Relaxed structures: MgGeN2

In MgGeN2, one Mg atom in 8 was replaced by Mn, Ga or Ag. All runs used one cell of 32 atoms, in which the atoms and the lattice relaxed.

Mn substituting for Mg in MgGeN2 (Pna21), 1 in 8, spin-polarized, relaxed in r2SCAN:
32
Lattice="-5.4966 -0.0019 5.1822 5.4965 0.0003 5.182 0.0014 6.6117 -5.1831" pbc="T T T"
Mg -0.468 5.793 -2.588
N -0.329 2.615 -0.702
N 2.194 4.259 -0.489
N -0.555 5.659 -0.487
Mn 0.451 0.814 0.025
Ge 0.407 4.143 0.042
Ge -2.346 5.775 0.041
Ge 3.152 5.778 0.041
N -5.165 4.012 1.9
N 0.33 4.01 1.902
N -2.415 5.908 1.901
N 3.078 5.904 1.9
N 0.553 0.953 2.139
N -2.195 2.356 2.105
N 3.303 2.353 2.102
Ge -3.152 0.832 2.622
Ge 2.353 0.831 2.638
Ge -0.408 2.482 2.64
Mg -3.213 4.124 2.593
Mg 2.284 4.119 2.594
Mg -0.458 5.804 2.59
N -3.07 0.7 4.483
N 2.424 0.703 4.495
N -0.336 2.602 4.498
N 2.198 4.251 4.695
N -0.559 5.639 4.684
Mg 0.465 0.815 5.169
Mg -2.293 2.488 5.185
Mg 3.224 2.482 5.187
Ge 0.408 4.131 5.224
N 0.558 0.957 7.267
Ge -0.4 2.472 7.803

Mn substituting for Mg in MgGeN2 (Pna21), 1 in 8, spin-polarized, relaxed in PBEsol:
32
Lattice="-5.4969 -0.0021 5.1865 5.4959 0.0001 5.1855 0.0018 6.6197 -5.1872" pbc="T T T"
Mg -0.465 5.803 -2.601
N -0.311 2.596 -0.694
N 2.199 4.265 -0.49
N -0.557 5.665 -0.499
Mn 0.453 0.817 0.034
Ge 0.408 4.148 0.04
Ge -2.351 5.779 0.041
Ge 3.155 5.79 0.041
N -5.164 4.017 1.906
N 0.328 4.021 1.905
N -2.41 5.912 1.906
N 3.075 5.91 1.904
N 0.552 0.956 2.117
N -2.2 2.36 2.108
N 3.302 2.358 2.103
Ge -3.158 0.833 2.625
Ge 2.353 0.832 2.634
Ge -0.41 2.486 2.637
Mg -3.21 4.129 2.597
Mg 2.286 4.122 2.597
Mg -0.452 5.817 2.602
N -3.097 0.699 4.494
N 2.418 0.706 4.496
N -0.342 2.605 4.5
N 2.202 4.248 4.698
N -0.544 5.667 4.701
Mg 0.459 0.815 5.17
Mg -2.303 2.489 5.19
Mg 3.229 2.477 5.193
Ge 0.409 4.137 5.229
N 0.555 0.955 7.261
Ge -0.398 2.471 7.81

Mn substituting for Mg in MgGeN2 (Pna21), 1 in 8, spin-polarized, relaxed in r2SCAN+rVV10:
32
Lattice="-5.4847 -0.002 5.1714 5.4847 0.0004 5.1713 0.0015 6.6017 -5.1724" pbc="T T T"
Mg -0.465 5.785 -2.583
N -0.328 2.609 -0.699
N 2.191 4.252 -0.489
N -0.552 5.651 -0.488
Mn 0.448 0.812 0.026
Ge 0.407 4.137 0.041
Ge -2.341 5.766 0.041
Ge 3.147 5.769 0.04
N -5.153 4.007 1.898
N 0.33 4.005 1.899
N -2.409 5.898 1.899
N 3.073 5.894 1.897
N 0.55 0.95 2.133
N -2.192 2.354 2.099
N 3.294 2.35 2.096
Ge -3.146 0.831 2.616
Ge 2.347 0.83 2.632
Ge -0.408 2.478 2.634
Mg -3.204 4.117 2.587
Mg 2.281 4.113 2.588
Mg -0.455 5.795 2.584
N -3.065 0.7 4.475
N 2.418 0.703 4.488
N -0.336 2.597 4.49
N 2.195 4.244 4.684
N -0.555 5.632 4.673
Mg 0.462 0.814 5.158
Mg -2.29 2.484 5.174
Mg 3.216 2.478 5.176
Ge 0.408 4.125 5.213
N 0.555 0.954 7.249
Ge -0.4 2.468 7.786

Mn substituting for Mg in MgGeN2 (Pna21), 1 in 8, spin-polarized, relaxed in HSE06:
32
Lattice="-5.4942 -0.0016 5.175 5.4942 0.0003 5.175 0.0011 6.6069 -5.1759" pbc="T T T"
Mg -0.467 5.788 -2.581
N -0.334 2.62 -0.704
N 2.19 4.257 -0.485
N -0.555 5.653 -0.48
Mn 0.451 0.813 0.02
Ge 0.405 4.14 0.041
Ge -2.344 5.772 0.041
Ge 3.15 5.772 0.039
N -5.164 4.007 1.895
N 0.33 4.003 1.897
N -2.417 5.906 1.896
N 3.077 5.902 1.895
N 0.554 0.953 2.144
N 3.302 2.348 2.101
N -2.191 2.352 2.104
Ge -3.149 0.832 2.617
Ge 2.351 0.831 2.634
Ge -0.407 2.478 2.636
Mg -3.212 4.121 2.589
Mg 2.283 4.117 2.59
Mg -0.459 5.797 2.583
N -3.059 0.699 4.473
N 2.425 0.7 4.489
N -0.333 2.602 4.491
N 2.194 4.254 4.691
N -0.565 5.628 4.677
Mg 0.466 0.815 5.164
Mg -2.288 2.487 5.177
Mg 3.218 2.483 5.179
Ge 0.407 4.129 5.216
N 0.56 0.958 7.264
Ge -0.401 2.472 7.792

Mn substituting for Mg in MgGeN2 (Pna21), 1 in 8, spin-polarized, relaxed in HSEsol:
32
Lattice="-5.4604 -0.0017 5.1431 5.4603 0.0002 5.143 0.0012 6.5766 -5.144" pbc="T T T"
Mg -0.462 5.762 -2.568
N -0.327 2.604 -0.698
N 2.178 4.24 -0.481
N -0.551 5.625 -0.478
Mn 0.448 0.809 0.021
Ge 0.403 4.12 0.04
Ge -2.33 5.745 0.04
Ge 3.132 5.746 0.039
N -5.133 3.987 1.885
N 0.326 3.984 1.885
N -2.403 5.88 1.885
N 3.057 5.877 1.884
N 0.55 0.951 2.126
N -2.179 2.34 2.092
N 3.281 2.336 2.09
Ge -3.131 0.828 2.602
Ge 2.336 0.827 2.617
Ge -0.405 2.467 2.619
Mg -3.19 4.102 2.572
Mg 2.271 4.097 2.572
Mg -0.454 5.772 2.568
N -3.045 0.694 4.447
N 2.41 0.695 4.46
N -0.33 2.591 4.462
N 2.181 4.235 4.663
N -0.557 5.605 4.652
Mg 0.46 0.811 5.13
Mg -2.278 2.475 5.144
Mg 3.198 2.471 5.146
Ge 0.405 4.111 5.184
N 0.555 0.955 7.218
Ge -0.398 2.459 7.744

Ga substituting for Mg in MgGeN2 (Pna21), 1 in 8, relaxed in r2SCAN:
32
Lattice="-5.5297 0.0068 5.1955 5.5328 -0.0034 5.1988 -0.0077 6.589 -5.195" pbc="T T T"
Mg -0.488 5.768 -2.603
N -0.298 2.511 -0.67
N 2.221 4.245 -0.481
N -0.578 5.642 -0.508
Ga 0.481 0.819 0.033
Ge 0.416 4.126 0.046
Ge -2.365 5.752 0.054
Ge 3.163 5.781 0.05
N -5.197 3.999 1.917
N 0.334 4.001 1.912
N -2.425 5.887 1.916
N 3.089 5.894 1.918
N 0.564 0.951 2.034
N 3.33 2.347 2.114
N -2.22 2.354 2.113
Ge -3.193 0.838 2.629
Ge 2.373 0.825 2.635
Ge -0.426 2.477 2.635
Mg -3.243 4.117 2.614
Mg 2.293 4.105 2.607
Mg -0.467 5.784 2.603
N -3.19 0.707 4.533
N 2.404 0.709 4.495
N -0.346 2.596 4.496
N 2.22 4.231 4.712
N -0.516 5.724 4.737
Mg 0.459 0.814 5.193
Mg -2.293 2.495 5.208
Mg 3.238 2.467 5.205
Ge 0.425 4.123 5.246
N 0.562 0.944 7.275
Ge -0.4 2.447 7.823

Ga substituting for Mg in MgGeN2 (Pna21), 1 in 8, relaxed in PBEsol:
32
Lattice="-5.5337 0.007 5.2023 5.5357 -0.0037 5.2043 -0.0074 6.6026 -5.2012" pbc="T T T"
Mg -0.487 5.781 -2.606
N -0.296 2.512 -0.668
N 2.224 4.253 -0.483
N -0.577 5.652 -0.511
Ga 0.483 0.821 0.033
Ge 0.416 4.134 0.046
Ge 3.164 5.795 0.049
Ge -2.367 5.763 0.054
N -5.201 4.009 1.922
N 0.333 4.012 1.915
N -2.427 5.896 1.92
N 3.089 5.904 1.921
N 0.563 0.952 2.032
N -2.224 2.359 2.115
N 3.33 2.353 2.115
Ge -3.195 0.84 2.633
Ge 2.374 0.827 2.636
Ge -0.426 2.482 2.636
Mg -3.244 4.124 2.618
Mg 2.295 4.113 2.61
Mg -0.466 5.797 2.609
N -3.193 0.71 4.541
N 2.404 0.712 4.5
N -0.347 2.601 4.501
N 2.222 4.239 4.716
N -0.515 5.741 4.743
Mg 0.456 0.814 5.2
Mg -2.296 2.501 5.215
Mg 3.237 2.472 5.211
Ge 0.424 4.132 5.252
N 0.56 0.944 7.282
Ge -0.401 2.451 7.832

Ga substituting for Mg in MgGeN2 (Pna21), 1 in 8, relaxed in r2SCAN+rVV10:
32
Lattice="-5.5182 0.0067 5.1851 5.5211 -0.0033 5.1882 -0.0075 6.5783 -5.1845" pbc="T T T"
Mg -0.486 5.76 -2.597
N -0.298 2.506 -0.667
N 2.217 4.237 -0.481
N -0.575 5.633 -0.508
Ga 0.479 0.817 0.033
Ge 0.416 4.12 0.046
Ge 3.157 5.771 0.05
Ge -2.359 5.743 0.054
N -5.185 3.994 1.915
N 0.334 3.996 1.909
N -2.42 5.876 1.913
N 3.083 5.883 1.915
N 0.562 0.948 2.03
N 3.321 2.344 2.108
N -2.217 2.351 2.107
Ge -3.186 0.836 2.624
Ge 2.367 0.824 2.63
Ge -0.425 2.473 2.63
Mg -3.235 4.109 2.608
Mg 2.289 4.098 2.601
Mg -0.465 5.775 2.598
N -3.184 0.706 4.525
N 2.399 0.709 4.488
N -0.346 2.591 4.488
N 2.217 4.224 4.701
N -0.514 5.716 4.725
Mg 0.457 0.812 5.182
Mg -2.29 2.49 5.197
Mg 3.23 2.464 5.194
Ge 0.425 4.117 5.235
N 0.559 0.941 7.259
Ge -0.401 2.444 7.807

Ga substituting for Mg in MgGeN2 (Pna21), 1 in 8, relaxed in HSE06:
32
Lattice="-5.5231 0.0032 5.1883 5.5262 -0.0007 5.1915 -0.0039 6.5824 -5.1883" pbc="T T T"
Mg -0.482 5.762 -2.598
N -0.294 2.512 -0.672
N 2.215 4.245 -0.479
N -0.581 5.63 -0.501
Ga 0.48 0.82 0.033
Ge 0.416 4.123 0.042
Ge 3.167 5.773 0.05
Ge -2.365 5.743 0.052
N -5.189 3.989 1.913
N 0.332 3.998 1.902
N -2.422 5.883 1.907
N 3.09 5.891 1.915
N 0.567 0.957 2.036
N -2.213 2.347 2.116
N 3.329 2.342 2.115
Ge -3.186 0.836 2.625
Ge 2.37 0.827 2.633
Ge -0.422 2.477 2.628
Mg -3.236 4.112 2.611
Mg 2.292 4.102 2.6
Mg -0.464 5.779 2.598
N -3.183 0.703 4.524
N 2.401 0.702 4.488
N -0.338 2.594 4.485
N 2.217 4.228 4.707
N -0.511 5.711 4.732
Mg 0.458 0.81 5.186
Mg -2.286 2.495 5.2
Mg 3.233 2.461 5.198
Ge 0.426 4.117 5.239
N 0.565 0.947 7.268
Ge -0.398 2.445 7.812

Ag substituting for Mg in MgGeN2 (Pna21), 1 in 8, spin-polarized, relaxed in r2SCAN:
32
Lattice="-5.5172 -0.0054 5.1974 5.4825 0.004 5.1611 0.0229 6.6842 -5.1801" pbc="T T T"
Mg -0.461 5.846 -2.574
N -0.378 2.754 -0.718
N 2.194 4.299 -0.494
N -0.532 5.727 -0.46
Ag 0.339 0.803 -0.011
Ge 0.416 4.212 0.05
Ge -2.339 5.847 0.04
Ge 3.144 5.821 0.027
N 0.332 4.049 1.909
N -5.171 4.053 1.915
N -2.424 5.979 1.906
N 3.071 5.97 1.878
N -2.207 2.393 2.102
N 3.298 2.379 2.092
N 0.523 0.964 2.226
Ge -3.132 0.844 2.632
Ge 2.365 0.842 2.62
Ge -0.428 2.531 2.646
Mg -3.214 4.176 2.597
Mg 2.289 4.167 2.588
Mg -0.451 5.867 2.577
N -2.946 0.717 4.455
N 2.416 0.698 4.48
N -0.331 2.617 4.503
N -0.621 5.578 4.65
N 2.192 4.31 4.688
Mg 0.443 0.821 5.165
Mg -2.31 2.511 5.184
Mg 3.202 2.508 5.171
Ge 0.407 4.151 5.22
N 0.541 0.979 7.287
Ge -0.416 2.514 7.795

Ag substituting for Mg in MgGeN2 (Pna21), 1 in 8, spin-polarized, relaxed in PBEsol:
32
Lattice="-5.5029 -0.005 5.2145 5.4667 0.0048 5.1762 0.024 6.697 -5.1955" pbc="T T T"
Mg -0.448 5.863 -2.583
N -0.343 2.739 -0.722
N 2.196 4.315 -0.495
N -0.54 5.74 -0.47
Ag 0.328 0.806 -0.011
Ge 3.147 5.839 0.032
Ge -2.345 5.852 0.046
Ge 0.414 4.224 0.053
N -5.155 4.065 1.926
N 0.327 4.062 1.916
N -2.419 5.991 1.914
N 3.065 5.98 1.889
N -2.206 2.398 2.113
N 3.285 2.386 2.101
N 0.517 0.965 2.249
Ge -3.134 0.845 2.626
Ge 2.35 0.846 2.632
Mg -3.198 4.186 2.613
Mg 2.288 4.175 2.601
Mg -0.442 5.89 2.588
Ge -0.422 2.531 2.659
N -2.991 0.712 4.469
N 2.425 0.704 4.499
N -0.349 2.627 4.524
N 2.193 4.306 4.704
N -0.596 5.602 4.663
Mg 0.44 0.825 5.159
Mg -2.326 2.515 5.208
Mg 3.206 2.508 5.194
Ge 0.406 4.154 5.243
N 0.534 0.982 7.275
Ge -0.409 2.515 7.812

Ag substituting for Mg in MgGeN2 (Pna21), 1 in 8, spin-polarized, relaxed in r2SCAN+rVV10:
32
Lattice="-5.5041 -0.006 5.1862 5.468 0.0042 5.1484 0.0241 6.6756 -5.1685" pbc="T T T"
Mg -0.457 5.839 -2.568
N -0.376 2.749 -0.714
N 2.191 4.293 -0.494
N -0.528 5.721 -0.46
Ag 0.337 0.802 -0.015
Ge -2.332 5.839 0.04
Ge 3.137 5.814 0.026
Ge 0.416 4.206 0.05
N -5.158 4.048 1.913
N 0.331 4.044 1.907
N -2.418 5.969 1.903
N 3.064 5.962 1.875
N -2.205 2.391 2.095
N 3.287 2.377 2.086
N 0.518 0.961 2.218
Ge -3.125 0.843 2.626
Ge 2.357 0.841 2.613
Ge -0.428 2.527 2.64
Mg -3.204 4.17 2.591
Mg 2.285 4.161 2.582
Mg -0.447 5.86 2.571
N -2.941 0.717 4.447
N 2.409 0.698 4.471
N -0.331 2.612 4.495
N -0.617 5.571 4.639
N 2.189 4.303 4.676
Mg 0.44 0.819 5.153
Mg -2.307 2.508 5.173
Mg 3.191 2.504 5.158
Ge 0.407 4.145 5.209
N 0.536 0.977 7.269
Ge -0.416 2.51 7.777

Ag substituting for Mg in MgGeN2 (Pna21), 1 in 8, spin-polarized, relaxed in HSE06:
32
Lattice="-5.5213 -0.004 5.1852 5.4857 0.0026 5.148 0.0218 6.6712 -5.1675" pbc="T T T"
Mg -0.468 5.83 -2.573
N -0.386 2.744 -0.708
N 2.19 4.29 -0.491
N -0.532 5.714 -0.46
Ag 0.361 0.805 -0.006
Ge 0.414 4.2 0.047
Ge -2.336 5.834 0.038
Ge 3.14 5.81 0.024
N -5.177 4.041 1.91
N 0.33 4.041 1.903
N -2.424 5.967 1.899
N 3.067 5.962 1.871
N -2.209 2.386 2.097
N 3.302 2.37 2.088
N 0.527 0.966 2.197
Ge -3.135 0.843 2.63
Ge 2.372 0.839 2.609
Ge -0.434 2.531 2.635
Mg -3.221 4.167 2.589
Mg 2.287 4.158 2.58
Mg -0.454 5.853 2.578
N -2.939 0.716 4.447
N 2.405 0.693 4.463
N -0.325 2.611 4.486
N 2.187 4.307 4.679
N -0.627 5.577 4.652
Mg 0.44 0.818 5.164
Mg -2.305 2.509 5.17
Mg 3.197 2.503 5.154
Ge 0.403 4.147 5.206
N 0.541 0.978 7.283
Ge -0.42 2.507 7.783

Ag substituting for Mg in MgGeN2 (Pna21), 1 in 8, spin-polarized, relaxed in HSEsol:
32
Lattice="-5.4845 -0.0043 5.1538 5.4442 0.0031 5.1116 0.0245 6.6437 -5.1334" pbc="T T T"
Mg -0.458 5.81 -2.56
N -0.37 2.726 -0.698
N 2.18 4.276 -0.486
N -0.528 5.687 -0.457
Ag 0.349 0.801 -0.017
Ge 0.414 4.185 0.049
Ge -2.32 5.81 0.039
Ge 3.119 5.789 0.023
N -5.143 4.022 1.903
N 0.325 4.024 1.893
N -2.409 5.944 1.889
N 3.042 5.94 1.859
N -2.196 2.375 2.086
N 3.276 2.359 2.077
N 0.518 0.966 2.168
Ge -3.114 0.84 2.614
Ge 2.347 0.836 2.587
Ge -0.43 2.517 2.616
Mg -3.194 4.15 2.573
Mg 2.274 4.142 2.562
Mg -0.448 5.831 2.562
N -2.928 0.71 4.421
N 2.386 0.689 4.431
N -0.325 2.602 4.457
N 2.172 4.289 4.65
N -0.615 5.56 4.631
Mg 0.43 0.814 5.128
Mg -2.296 2.497 5.136
Mg 3.171 2.49 5.117
Ge 0.401 4.128 5.173
N 0.532 0.976 7.235
Ge -0.42 2.496 7.733
